Relaxed structures from a DFT study of Pd on Zr's site in ZrO2 (P42/nmc)

They can include metastable forms and reference structures, such as a clean host or a free molecule. Learned potentials proposed many of the starting structures, and made any amorphous part.

A periodic cell (O96PdZr47, charge -4), relaxed in r2SCAN:
144
Lattice="0 -7.2017 10.4544 7.2017 -10.8025 0 7.2017 10.8025 0" pbc="T T T"
O 0.901 0.859 0.149
O 4.468 0.895 0.179
O 4.528 -6.276 0.285
O 8.065 -6.325 0.317
O 4.529 -2.678 0.268
O 8.138 -2.695 0.296
O 11.642 -2.711 0.322
O 8.157 0.908 0.315
O 11.653 0.934 0.293
O 4.507 4.471 0.255
O 8.058 4.531 0.28
O 8.047 8.116 0.266
Zr 8.119 -8.213 1.29
Zr 4.5 -4.461 1.309
Zr 11.718 -4.533 1.322
Zr 0.919 -0.862 1.347
Zr 8.129 -0.889 1.325
Zr 11.694 -0.879 1.308
Zr 4.489 -0.849 1.344
Zr 4.537 2.638 1.33
Zr 8.144 2.71 1.309
Zr 11.727 2.728 1.339
Zr 8.121 6.332 1.313
Zr 8.106 -4.539 1.364
O 9.901 -7.803 2.162
O 6.34 -7.976 2.34
O 2.706 -4.502 2.309
O 6.27 -4.377 2.289
O 2.695 -1.053 2.281
O 6.329 -0.969 2.3
O 13.486 -1.003 2.311
O 9.917 -0.817 2.323
O 9.925 2.716 2.329
O 6.347 2.76 2.34
O 6.322 6.356 2.323
O 9.945 -4.557 2.383
O 8.003 -9.922 2.671
O 4.613 0.902 2.717
O 4.494 -6.25 2.889
O 0.896 -2.701 2.932
O 4.488 -2.657 2.915
O 8.157 -2.723 2.888
O 11.644 -2.744 2.92
O 8.099 0.923 2.901
O 11.74 0.938 2.895
O 4.598 4.524 2.852
O 8.128 4.549 2.869
O 8.044 -6.031 2.986
Zr 9.955 -6.376 3.812
Zr 6.394 -9.908 3.865
Zr 2.724 -6.188 3.933
Zr 6.325 -2.683 3.888
Zr 13.471 -2.7 3.907
Zr 2.711 -2.488 3.943
Zr 6.273 0.92 3.889
Zr 9.917 0.888 3.944
Zr 6.36 4.5 3.895
Zr 6.295 -6.305 3.976
Zr 9.883 -2.823 3.999
O 8.918 -7.891 4.643
O 5.938 -11.715 4.839
Pd 10.39 -9.252 4.753
O 5.989 -8.136 4.895
O 13.398 -4.53 4.947
O 6.092 -4.442 4.899
O 2.647 -4.345 4.934
O 9.821 -0.97 4.91
O 6.543 -0.902 4.852
O 6.429 2.755 4.943
O 9.833 2.771 4.896
O 9.743 -4.641 5.012
O 2.634 -0.914 5.192
O 7.874 -13.428 5.535
O 11.587 -6.377 5.478
O 4.345 -6.237 5.508
O 8.069 -2.768 5.532
O 4.548 -2.58 5.51
O 8.206 0.925 5.537
O 8.126 4.596 5.479
O 7.629 -9.983 5.613
O 4.207 -9.908 5.593
O 11.545 -2.795 5.557
O 4.971 0.828 5.644
O 7.519 -6.249 5.768
Zr 4.488 -8.083 6.488
Zr 8.067 -8.142 6.49
Zr 11.687 -4.586 6.531
Zr 0.896 -4.432 6.526
Zr 4.5 -4.425 6.481
Zr 8.074 -0.905 6.485
Zr 11.684 -0.928 6.51
Zr 8.129 2.744 6.456
Zr 8.15 -11.664 6.597
Zr 11.734 -8.115 6.627
Zr 8.084 -4.521 6.61
Zr 4.411 -0.881 6.614
O 6.28 -11.718 7.549
O 9.856 -7.881 7.499
O 2.694 -4.428 7.533
O 2.681 -8.077 7.564
O 6.251 -8.098 7.582
O 9.917 -4.507 7.605
O 13.488 -4.47 7.556
O 6.231 -4.39 7.591
O 6.282 -0.894 7.561
O 9.877 -0.927 7.558
O 6.381 2.713 7.593
O 9.882 -11.638 7.743
O 8.108 -13.487 8.147
O 4.49 -9.915 8.13
O 8.121 -9.849 8.139
O 4.495 -6.266 8.055
O 11.74 -6.298 8.119
O 0.906 -6.23 8.05
O 8.093 -2.716 8.142
O 11.698 -2.683 8.147
O 4.455 -2.632 8.128
O 8.102 0.872 8.125
O 8.068 -6.168 8.224
O 4.454 1.002 8.174
Zr 2.695 -9.901 9.129
Zr 6.283 -9.872 9.145
Zr 2.706 -6.334 9.088
Zr 6.254 -6.301 9.128
Zr 13.548 -6.304 9.125
Zr 9.898 -2.678 9.134
Zr 6.323 0.912 9.149
Zr 6.291 -13.49 9.163
Zr 9.897 -6.281 9.163
Zr 2.689 -2.731 9.204
Zr 6.276 -2.706 9.156
Zr 9.876 -9.951 9.258
O 2.658 -4.546 10.122
O 6.292 -15.325 10.175
O 6.33 -11.682 10.153
O 2.696 -8.107 10.155
O 6.335 -8.075 10.174
O 9.912 -8.093 10.154
O 13.42 -8.086 10.168
O 6.302 -4.519 10.195
O 9.884 -4.45 10.19
O 6.244 -0.885 10.165
O 9.887 -0.878 10.175
O 9.885 -11.739 10.278

A periodic cell (O96PdZr47, charge -3, atomic moments summing to 1 μB), relaxed in r2SCAN:
144
Lattice="0 -7.2017 10.4544 7.2017 -10.8025 0 7.2017 10.8025 0" pbc="T T T"
O 0.918 0.876 0.162
O 4.479 0.868 0.176
O 8.083 8.043 0.239
O 4.543 -6.302 0.279
O 8.055 -6.342 0.279
O 4.526 -2.685 0.27
O 8.12 -2.701 0.321
O 11.646 -2.736 0.298
O 8.133 0.91 0.289
O 11.681 0.885 0.291
O 4.49 4.472 0.301
O 8.098 4.496 0.27
Zr 8.028 -8.166 1.27
Zr 4.47 -4.481 1.295
Zr 8.076 -4.524 1.323
Zr 11.664 -4.537 1.347
Zr 0.866 -0.922 1.273
Zr 4.438 -0.861 1.347
Zr 8.084 -0.889 1.336
Zr 11.652 -0.92 1.324
Zr 4.484 2.612 1.31
Zr 8.093 2.71 1.333
Zr 11.682 2.703 1.308
Zr 8.09 6.292 1.33
O 9.851 -7.95 2.232
O 13.443 -1.228 2.221
O 2.696 -4.603 2.293
O 6.254 -4.494 2.328
O 2.654 -1.084 2.269
O 6.275 -0.993 2.329
O 9.897 2.606 2.321
O 6.285 2.761 2.32
O 6.287 6.243 2.329
O 6.277 -8.054 2.355
O 9.863 -4.553 2.364
O 9.875 -0.931 2.378
O 7.807 -10.113 2.646
O 4.549 0.9 2.72
O 4.469 -6.33 2.884
O 8.032 -6.231 2.89
O 0.906 -2.805 2.913
O 8.094 -2.759 2.919
O 11.638 -2.824 2.924
O 4.466 -2.73 2.92
O 11.722 0.828 2.883
O 8.053 0.869 2.899
O 8.116 4.471 2.882
O 4.474 4.506 2.96
Pd 9.184 -9.239 3.93
Zr 6.25 -6.264 3.915
Zr 9.823 -6.341 3.884
Zr 2.687 -6.191 3.94
Zr 6.272 -2.675 3.913
Zr 13.485 -2.685 3.891
Zr 6.181 0.915 3.874
Zr 9.869 0.905 3.935
Zr 6.293 4.512 3.934
Zr 6.258 -9.835 3.966
Zr 9.88 -2.753 3.964
Zr 2.672 -2.491 3.964
O 6.144 -11.689 4.867
O 13.578 -4.474 4.943
O 2.703 -4.369 4.934
O 6.442 -0.88 4.919
O 9.939 -0.936 4.942
O 6.512 2.695 4.891
O 9.936 2.75 4.907
O 6.134 -8.045 4.958
O 9.916 -4.594 4.996
O 6.297 -4.476 4.951
O 10.068 -7.88 5.229
O 2.705 -0.889 5.156
O 4.434 -9.882 5.522
O 8.003 -6.323 5.502
O 4.437 -6.216 5.495
O 8.164 -2.732 5.535
O 11.678 -2.745 5.528
O 0.82 -2.615 5.509
O 4.608 -2.625 5.518
O 8.288 0.899 5.542
O 8.191 4.564 5.486
O 7.857 -9.878 5.629
O 11.992 -6.297 5.597
O 4.77 0.948 5.577
Zr 4.496 -8.049 6.499
Zr 8.115 -4.519 6.545
Zr 0.902 -4.439 6.495
Zr 4.509 -4.426 6.524
Zr 8.104 -0.893 6.519
Zr 11.718 -0.904 6.501
Zr 4.469 -0.81 6.52
Zr 8.113 2.733 6.471
Zr 8.19 -11.672 6.597
Zr 8.145 -8.07 6.59
Zr 11.687 -8.097 6.602
Zr 11.73 -4.518 6.553
O 6.305 -11.742 7.535
O 2.699 -8.103 7.549
O 2.706 -4.497 7.535
O 6.308 -8.089 7.569
O 6.307 -4.52 7.563
O 9.914 -4.52 7.583
O 13.53 -4.461 7.582
O 6.305 -0.921 7.567
O 9.911 -0.937 7.56
O 6.357 2.72 7.56
O 9.949 -11.659 7.692
O 9.895 -8.148 7.702
O 8.143 -13.477 8.124
O 4.51 -9.912 8.11
O 0.904 -6.278 8.05
O 4.506 -6.313 8.069
O 8.124 -6.304 8.125
O 11.7 -6.315 8.149
O 4.499 -2.742 8.136
O 8.102 -2.736 8.132
O 11.709 -2.722 8.136
O 8.109 0.861 8.106
O 8.107 -9.933 8.18
O 4.514 0.927 8.154
Zr 6.315 -13.504 9.144
Zr 2.709 -9.916 9.126
Zr 2.692 -6.322 9.095
Zr 6.285 -6.314 9.124
Zr 13.543 -6.337 9.114
Zr 9.911 -2.695 9.132
Zr 6.331 0.865 9.144
Zr 6.288 -9.891 9.159
Zr 9.909 -9.916 9.225
Zr 9.913 -6.304 9.209
Zr 2.723 -2.718 9.19
Zr 6.3 -2.712 9.155
O 2.676 -8.12 10.143
O 13.494 -8.116 10.143
O 2.7 -4.534 10.139
O 6.296 -15.339 10.18
O 6.325 -11.696 10.162
O 9.862 -11.743 10.247
O 6.354 -8.089 10.175
O 9.897 -8.101 10.247
O 6.299 -4.527 10.174
O 9.926 -4.481 10.188
O 6.265 -0.922 10.179
O 9.941 -0.903 10.162

A periodic cell (O96PdZr47, charge -1, atomic moments summing to 0.9 μB), relaxed in r2SCAN:
144
Lattice="0 -7.2017 10.4544 7.2017 -10.8025 0 7.2017 10.8025 0" pbc="T T T"
O 4.507 0.896 0.22
O 4.504 -6.306 0.275
O 8.099 -6.309 0.26
O 4.511 -2.699 0.25
O 8.103 -2.706 0.29
O 11.714 -2.702 0.278
O 0.89 0.896 0.301
O 8.114 0.896 0.269
O 11.703 0.898 0.276
O 4.518 4.491 0.252
O 8.103 4.499 0.27
O 8.098 8.102 0.256
Zr 8.162 -8.11 1.326
Zr 4.522 -4.486 1.293
Zr 8.103 -4.517 1.302
Zr 11.722 -4.522 1.292
Zr 0.959 -0.904 1.321
Zr 4.487 -0.876 1.306
Zr 8.108 -0.903 1.307
Zr 11.74 -0.897 1.32
Zr 4.485 2.668 1.306
Zr 8.107 2.698 1.303
Zr 11.742 2.691 1.319
Zr 8.102 6.311 1.296
O 9.929 -7.811 2.235
O 2.726 -1.196 2.23
O 6.355 -8.162 2.346
O 2.712 -4.547 2.314
O 6.312 -4.504 2.33
O 9.915 -4.459 2.319
O 6.293 -0.913 2.337
O 9.914 -0.873 2.327
O 13.559 -0.839 2.344
O 6.291 2.706 2.334
O 9.912 2.671 2.322
O 6.311 6.296 2.323
O 4.453 0.895 2.806
O 4.524 -6.346 2.875
O 8.076 -6.24 2.887
O 0.873 -2.77 2.883
O 4.543 -2.784 2.886
O 8.109 -2.676 2.896
O 11.727 -2.656 2.885
O 8.078 0.898 2.881
O 11.734 0.9 2.897
O 8.107 4.469 2.885
O 4.54 4.58 2.894
O 8.283 -9.899 2.97
Zr 6.221 0.896 3.84
Zr 6.409 -9.905 3.905
Zr 2.717 -6.317 3.897
Zr 6.31 -6.288 3.935
Zr 9.911 -6.271 3.861
Zr 2.713 -2.734 3.855
Zr 6.31 -2.683 3.922
Zr 9.918 -2.691 3.905
Zr 13.515 -2.717 3.935
Zr 9.916 0.896 3.892
Zr 6.309 4.481 3.923
Pd 2.696 0.899 4.308
O 9.851 -7.987 4.931
O 2.68 -4.538 4.939
O 2.607 -1.014 4.915
O 9.9 -0.902 4.943
O 6.224 2.656 4.949
O 9.909 2.696 4.935
O 6.301 -11.714 4.952
O 6.294 -8.094 4.951
O 6.281 -4.486 4.95
O 9.881 -4.47 4.951
O 13.488 -4.519 4.95
O 6.23 -0.863 4.95
O 4.492 -9.908 5.497
O 4.5 -6.304 5.483
O 8.048 -6.264 5.511
O 11.703 -6.282 5.508
O 0.844 -2.745 5.511
O 4.487 -2.715 5.491
O 8.063 -2.673 5.501
O 11.704 -2.7 5.5
O 4.347 0.894 5.508
O 8.118 0.899 5.494
O 8.061 4.466 5.496
O 7.991 -9.899 5.587
Zr 8.089 -11.749 6.528
Zr 4.51 -8.115 6.508
Zr 8.09 -8.06 6.535
Zr 11.691 -8.062 6.533
Zr 0.888 -4.533 6.524
Zr 4.499 -4.515 6.515
Zr 8.1 -4.472 6.53
Zr 11.698 -4.488 6.534
Zr 4.499 -0.945 6.538
Zr 8.109 -0.877 6.528
Zr 11.711 -0.89 6.522
Zr 8.097 2.672 6.527
O 9.893 -11.711 7.55
O 2.7 -8.1 7.539
O 2.696 -4.506 7.544
O 6.291 -11.715 7.575
O 6.294 -8.09 7.571
O 9.894 -8.103 7.559
O 6.296 -4.488 7.562
O 9.899 -4.506 7.564
O 13.496 -4.508 7.569
O 6.299 -0.91 7.554
O 9.905 -0.892 7.555
O 6.296 2.695 7.558
O 8.099 -13.506 8.11
O 4.506 -9.896 8.1
O 0.893 -6.303 8.121
O 4.504 -6.293 8.082
O 8.103 -6.304 8.113
O 11.698 -6.321 8.116
O 4.496 -2.691 8.099
O 8.109 -2.704 8.116
O 11.698 -2.711 8.115
O 4.504 0.891 8.109
O 8.099 0.9 8.105
O 8.102 -9.902 8.151
Zr 2.708 -9.903 9.14
Zr 9.906 -9.905 9.144
Zr 2.71 -6.304 9.11
Zr 6.297 -6.308 9.138
Zr 2.696 -2.707 9.143
Zr 6.301 -2.713 9.144
Zr 6.294 0.904 9.149
Zr 6.298 -13.511 9.15
Zr 6.304 -9.901 9.152
Zr 9.897 -6.306 9.157
Zr 13.498 -6.302 9.161
Zr 9.905 -2.708 9.153
O 2.697 -8.088 10.141
O 2.698 -4.521 10.147
O 6.28 -15.307 10.181
O 6.305 -11.707 10.181
O 9.909 -11.712 10.164
O 6.324 -8.099 10.179
O 9.906 -8.107 10.176
O 13.484 -8.105 10.177
O 6.324 -4.511 10.171
O 9.901 -4.504 10.176
O 6.306 -0.905 10.168
O 9.905 -0.897 10.162

A periodic cell (O96PdZr47, charge +1, atomic moments summing to 0.9 μB), relaxed in r2SCAN:
144
Lattice="0 -7.2017 10.4544 7.2017 -10.8025 0 7.2017 10.8025 0" pbc="T T T"
O 8.105 -6.288 0.246
O 4.494 -2.72 0.246
O 4.498 4.516 0.247
O 8.102 8.087 0.249
O 4.504 -6.315 0.281
O 8.088 -2.692 0.281
O 11.714 -2.687 0.282
O 0.906 0.901 0.328
O 4.495 0.901 0.334
O 8.088 0.898 0.277
O 11.708 0.903 0.274
O 8.086 4.485 0.281
Zr 8.15 -8.071 1.304
Zr 4.518 -4.509 1.303
Zr 8.083 -4.498 1.297
Zr 11.718 -4.497 1.297
Zr 0.947 -0.929 1.299
Zr 4.453 -0.938 1.299
Zr 8.07 -0.892 1.32
Zr 11.732 -0.89 1.319
Zr 4.454 2.734 1.299
Zr 8.071 2.687 1.325
Zr 11.732 2.688 1.325
Zr 8.083 6.299 1.301
O 9.904 -7.765 2.241
O 2.699 -1.234 2.239
O 2.701 -4.534 2.342
O 6.302 -4.501 2.346
O 9.898 -4.467 2.34
O 9.902 -0.867 2.334
O 9.902 2.672 2.338
O 6.298 6.303 2.348
O 6.367 -8.201 2.363
O 6.234 -0.795 2.365
O 13.57 -0.8 2.364
O 6.23 2.597 2.366
O 4.526 -6.361 2.891
O 8.058 -6.235 2.885
O 0.855 -2.778 2.88
O 4.543 -2.767 2.877
O 8.075 -2.635 2.889
O 11.724 -2.634 2.891
O 8.081 0.901 2.9
O 11.725 0.902 2.897
O 8.075 4.434 2.893
O 4.542 4.579 2.886
O 8.363 -9.895 3.002
O 4.234 0.899 3.015
Zr 9.902 -6.217 3.841
Zr 2.698 -2.784 3.838
Zr 6.358 -9.899 3.904
Zr 2.701 -6.351 3.912
Zr 6.311 -6.301 3.948
Zr 6.29 -2.7 3.944
Zr 9.899 -2.65 3.91
Zr 13.512 -2.7 3.944
Zr 6.257 0.899 3.908
Zr 9.907 0.901 3.895
Zr 6.289 4.5 3.946
Pd 2.701 0.904 4.291
O 9.919 -8.045 4.908
O 2.698 -4.576 4.942
O 9.892 -4.423 4.949
O 2.666 -0.952 4.903
O 6.405 -11.68 4.98
O 6.397 -8.12 4.986
O 6.298 -4.499 4.97
O 13.5 -4.501 4.971
O 6.194 -0.881 4.981
O 9.893 -0.874 4.972
O 6.187 2.68 4.981
O 9.903 2.674 4.967
O 4.56 -9.904 5.479
O 8.283 -9.891 5.545
O 4.537 -6.336 5.507
O 8.141 -6.265 5.505
O 11.651 -6.26 5.506
O 0.942 -2.738 5.495
O 4.449 -2.732 5.49
O 8.056 -2.662 5.502
O 11.737 -2.662 5.499
O 8.029 0.901 5.478
O 8.06 4.461 5.504
O 4.302 0.895 5.556
Zr 4.501 -8.127 6.543
Zr 0.901 -4.534 6.535
Zr 4.496 -4.53 6.535
Zr 8.105 -4.462 6.542
Zr 11.694 -4.462 6.543
Zr 8.102 -0.877 6.547
Zr 11.707 -0.876 6.547
Zr 8.095 2.675 6.548
Zr 8.092 -11.766 6.552
Zr 8.086 -8.033 6.569
Zr 11.71 -8.036 6.561
Zr 4.516 -0.968 6.563
O 6.297 -11.711 7.586
O 9.9 -11.722 7.554
O 2.698 -8.104 7.557
O 6.296 -8.092 7.59
O 9.9 -8.086 7.561
O 2.698 -4.506 7.557
O 6.3 -4.494 7.576
O 9.9 -4.506 7.578
O 13.499 -4.497 7.577
O 6.304 -0.912 7.586
O 9.902 -0.881 7.57
O 6.303 2.706 7.59
O 8.096 -13.495 8.096
O 4.504 -9.9 8.098
O 8.09 -9.899 8.118
O 0.896 -6.299 8.132
O 4.5 -6.296 8.136
O 8.093 -6.313 8.119
O 11.705 -6.313 8.117
O 4.503 -2.69 8.097
O 8.11 -2.702 8.118
O 11.692 -2.7 8.118
O 4.511 0.896 8.121
O 8.098 0.9 8.098
Zr 2.7 -9.921 9.143
Zr 9.901 -9.892 9.134
Zr 2.698 -6.301 9.144
Zr 2.698 -2.684 9.139
Zr 6.296 -13.511 9.15
Zr 6.307 -9.9 9.156
Zr 6.297 -6.303 9.179
Zr 9.899 -6.302 9.16
Zr 13.501 -6.3 9.176
Zr 6.307 -2.708 9.153
Zr 9.9 -2.716 9.167
Zr 6.296 0.904 9.161
O 6.298 -15.299 10.197
O 6.298 -11.707 10.195
O 9.904 -11.689 10.168
O 2.702 -8.1 10.154
O 6.299 -8.109 10.201
O 9.901 -8.1 10.184
O 13.503 -8.104 10.2
O 2.701 -4.503 10.155
O 6.298 -4.498 10.196
O 9.895 -4.51 10.2
O 6.3 -0.903 10.197
O 9.895 -0.913 10.182

A periodic cell (O96PdZr47, charge +3, atomic moments summing to 0.9 μB), relaxed in r2SCAN:
144
Lattice="0 -7.2017 10.4544 7.2017 -10.8025 0 7.2017 10.8025 0" pbc="T T T"
O 8.08 -6.226 0.203
O 4.471 -2.715 0.242
O 8.07 -2.678 0.217
O 8.07 0.9 0.236
O 4.437 4.502 0.238
O 8.087 4.461 0.242
O 8.084 7.994 0.207
O 4.535 -6.336 0.261
O 11.721 -2.688 0.259
O 4.43 0.898 0.281
O 11.755 0.881 0.25
O 0.907 0.888 0.425
Zr 8.055 -7.996 1.188
Zr 0.846 -1.03 1.186
Zr 4.501 -4.526 1.266
Zr 11.702 -4.487 1.258
Zr 8.097 -4.441 1.297
Zr 4.514 -0.93 1.266
Zr 8.095 -0.891 1.294
Zr 11.7 -0.91 1.309
Zr 4.512 2.723 1.266
Zr 8.1 2.672 1.305
Zr 11.697 2.674 1.314
Zr 8.105 6.221 1.315
O 9.814 -8.353 2.335
O 6.284 -4.502 2.338
O 9.915 -4.467 2.318
O 9.884 -0.972 2.315
O 6.29 -0.877 2.336
O 2.612 -0.657 2.325
O 6.292 2.677 2.335
O 9.883 2.762 2.333
O 6.283 6.288 2.337
O 6.377 -8.34 2.384
O 2.718 -4.523 2.353
O 13.573 -0.676 2.381
O 8.119 -6.357 2.822
O 0.914 -2.655 2.822
O 4.458 -2.621 2.827
O 8.117 0.894 2.841
O 11.558 0.897 2.832
O 4.454 4.408 2.831
O 4.564 -6.397 2.874
O 8.082 -2.722 2.851
O 11.771 -2.622 2.87
O 4.573 0.898 2.928
O 8.087 4.52 2.887
Pd 2.816 0.887 3.63
Zr 9.913 -6.369 3.928
Zr 2.719 -6.31 3.919
Zr 6.33 -6.332 3.927
Zr 2.711 -2.694 3.921
Zr 6.283 -2.734 3.878
Zr 9.912 -2.729 3.895
Zr 13.528 -2.704 3.925
Zr 6.277 4.503 3.891
Zr 6.003 -9.913 3.973
Zr 6.372 0.888 4.017
Zr 9.815 0.89 3.951
O 8.169 -9.918 4.154
O 2.946 -0.721 4.836
O 10.137 -8.314 4.856
O 9.935 -4.556 4.91
O 2.735 -4.485 4.937
O 6.357 -4.537 4.944
O 6.421 -0.986 4.939
O 6.409 2.758 4.949
O 6.291 -11.728 5.015
O 6.294 -8.106 5.018
O 13.54 -4.494 4.954
O 9.916 -0.912 4.95
O 9.92 2.688 4.966
O 4.496 -9.914 5.473
O 8.207 -6.366 5.458
O 4.486 -6.294 5.493
O 11.691 -6.337 5.465
O 1.004 -2.674 5.454
O 4.495 -2.704 5.453
O 8.188 -2.745 5.47
O 11.682 -2.739 5.481
O 8.11 0.894 5.479
O 8.176 4.517 5.52
O 8.112 -9.919 5.572
O 4.919 0.884 5.62
Zr 4.445 -8.072 6.549
Zr 11.732 -8.149 6.519
Zr 0.901 -4.52 6.539
Zr 4.469 -4.492 6.532
Zr 8.098 -4.503 6.508
Zr 11.692 -4.541 6.523
Zr 11.653 -0.956 6.53
Zr 4.52 -0.889 6.509
Zr 8.087 -0.941 6.513
Zr 8.087 2.711 6.55
Zr 8.021 -11.824 6.641
Zr 8.031 -8.014 6.648
O 9.888 -11.751 7.505
O 9.896 -8.097 7.524
O 6.243 -11.742 7.617
O 2.676 -8.108 7.593
O 6.246 -8.091 7.621
O 6.296 -4.555 7.552
O 9.888 -4.561 7.557
O 2.685 -4.47 7.576
O 13.496 -4.51 7.566
O 6.315 -0.93 7.582
O 9.877 -0.931 7.575
O 6.309 2.705 7.601
O 8.059 -9.915 8.037
O 8.066 -13.482 8.077
O 4.473 -9.922 8.08
O 8.072 -6.359 8.097
O 4.449 -6.307 8.118
O 11.709 -6.313 8.101
O 8.088 -2.755 8.074
O 4.504 -2.722 8.079
O 11.666 -2.731 8.089
O 4.467 0.877 8.111
O 8.089 0.882 8.074
O 0.893 -6.287 8.167
Zr 6.248 -13.492 9.147
Zr 2.676 -9.954 9.117
Zr 6.25 -9.902 9.143
Zr 9.871 -9.883 9.114
Zr 6.249 -6.296 9.147
Zr 9.91 -6.305 9.122
Zr 2.708 -2.68 9.112
Zr 6.287 -2.715 9.118
Zr 9.875 -2.737 9.134
Zr 6.289 0.849 9.113
Zr 2.679 -6.317 9.206
Zr 13.478 -6.323 9.161
O 9.902 -11.67 10.139
O 6.347 -15.299 10.197
O 6.255 -11.69 10.189
O 2.645 -8.159 10.197
O 6.224 -8.102 10.198
O 9.911 -8.097 10.163
O 13.556 -8.149 10.194
O 2.638 -4.469 10.19
O 6.22 -4.506 10.191
O 9.934 -4.532 10.189
O 9.92 -0.953 10.186
O 6.256 -0.942 10.177

A periodic cell (O96PdZr47, charge +6, atomic moments summing to 1.8 μB), relaxed in r2SCAN:
144
Lattice="0 -7.2017 10.4544 7.2017 -10.8025 0 7.2017 10.8025 0" pbc="T T T"
O 8.082 -6.245 0.228
O 4.436 -2.696 0.226
O 8.101 -2.697 0.224
O 11.703 -2.705 0.222
O 8.103 0.903 0.244
O 8.101 8.047 0.238
O 4.516 -6.308 0.26
O 0.837 0.918 0.328
O 4.486 0.896 0.261
O 11.722 0.901 0.251
O 4.479 4.495 0.26
O 8.083 4.482 0.26
Zr 11.654 -0.912 1.246
Zr 8.083 -8.011 1.254
Zr 4.512 -4.507 1.29
Zr 8.063 -4.457 1.307
Zr 11.732 -4.489 1.281
Zr 0.676 -0.962 1.263
Zr 4.736 -0.941 1.29
Zr 8.159 -0.905 1.251
Zr 4.506 2.725 1.313
Zr 8.107 2.691 1.313
Zr 11.716 2.697 1.309
Zr 8.087 6.26 1.313
O 2.704 -0.756 1.808
O 9.858 -8.419 2.383
O 6.351 -8.217 2.414
O 9.904 -4.561 2.351
O 2.707 -4.547 2.393
O 6.282 -4.466 2.383
O 6.438 -0.942 2.427
O 9.907 -0.917 2.362
O 13.367 -0.944 2.415
O 6.287 2.638 2.4
O 9.908 2.743 2.363
O 6.306 6.281 2.386
O 8.121 -6.351 2.836
O 0.922 -2.641 2.847
O 4.477 -2.629 2.838
O 8.155 0.933 2.846
O 11.638 0.931 2.849
O 4.562 -6.359 2.883
O 8.122 -2.765 2.878
O 11.697 -2.772 2.865
O 4.583 0.709 2.91
O 4.454 4.402 2.867
O 8.075 4.461 2.903
O 8.026 -10.276 3.005
Pd 2.7 0.52 3.283
Zr 6.156 -9.887 3.908
Zr 2.725 -6.399 3.878
Zr 9.892 -6.036 3.894
Zr 2.7 -2.944 3.905
Zr 6.296 -2.71 3.936
Zr 13.506 -2.699 3.935
Zr 9.917 -2.602 3.863
Zr 6.421 0.927 3.901
Zr 9.896 0.898 3.939
Zr 6.285 4.455 3.935
Zr 6.336 -6.369 3.951
O 2.782 -0.946 4.527
O 6.559 -11.594 5.025
O 9.896 -9.239 4.992
O 2.702 -4.666 5.02
O 6.379 -4.573 4.974
O 13.43 -4.548 4.977
O 9.868 -4.323 4.987
O 9.89 -0.893 5.009
O 6.018 -0.766 5.011
O 9.902 2.673 5.025
O 6.477 -8.192 5.079
O 6.118 2.626 5.074
O 4.534 -9.918 5.452
O 4.601 -6.388 5.49
O 8.344 -6.364 5.465
O 11.442 -6.335 5.481
O 0.988 -2.765 5.476
O 4.45 -2.784 5.473
O 7.906 -2.611 5.496
O 11.84 -2.618 5.477
O 8.057 0.895 5.451
O 7.978 4.427 5.512
O 8.719 -9.692 5.667
O 3.887 1.131 5.656
Zr 4.498 -4.588 6.541
Zr 8.082 -4.441 6.532
Zr 11.706 -4.444 6.542
Zr 8.047 -11.829 6.598
Zr 4.47 -8.137 6.571
Zr 0.892 -4.578 6.554
Zr 4.537 -1.024 6.569
Zr 8.094 -0.877 6.576
Zr 11.677 -0.89 6.582
Zr 8.103 2.666 6.57
Zr 11.814 -7.931 6.749
Zr 7.983 -7.945 6.75
O 9.899 -11.673 7.477
O 6.274 -11.718 7.63
O 2.688 -8.102 7.611
O 9.898 -8.004 7.558
O 9.892 -4.552 7.581
O 6.282 -4.485 7.602
O 13.5 -4.46 7.602
O 2.703 -4.44 7.61
O 6.306 -0.916 7.62
O 9.885 -0.895 7.613
O 6.203 -8.052 7.709
O 6.388 2.77 7.709
O 4.551 0.947 8.047
O 8.087 -13.425 8.084
O 4.486 -9.936 8.076
O 8.04 -9.865 8.054
O 8.04 -6.286 8.113
O 11.754 -6.271 8.117
O 0.924 -6.206 8.134
O 4.461 -6.24 8.099
O 8.114 -2.736 8.087
O 11.665 -2.717 8.082
O 4.504 -2.624 8.083
O 8.091 0.874 8.076
Zr 2.689 -10.029 9.147
Zr 9.908 -9.896 9.077
Zr 9.897 -6.279 9.132
Zr 2.7 -2.653 9.136
Zr 6.269 -13.483 9.153
Zr 6.276 -9.916 9.156
Zr 6.233 -6.266 9.199
Zr 13.559 -6.267 9.22
Zr 2.705 -6.159 9.165
Zr 9.891 -2.751 9.173
Zr 6.309 -2.715 9.153
Zr 6.311 0.857 9.164
O 2.599 -8.089 9.941
O 9.917 -11.664 10.139
O 6.316 -15.263 10.237
O 6.263 -11.681 10.23
O 9.905 -8.105 10.164
O 13.501 -8.122 10.247
O 6.265 -4.49 10.241
O 9.913 -4.513 10.225
O 9.902 -0.959 10.229
O 6.284 -0.924 10.226
O 6.302 -8.106 10.259
O 2.662 -4.426 10.25
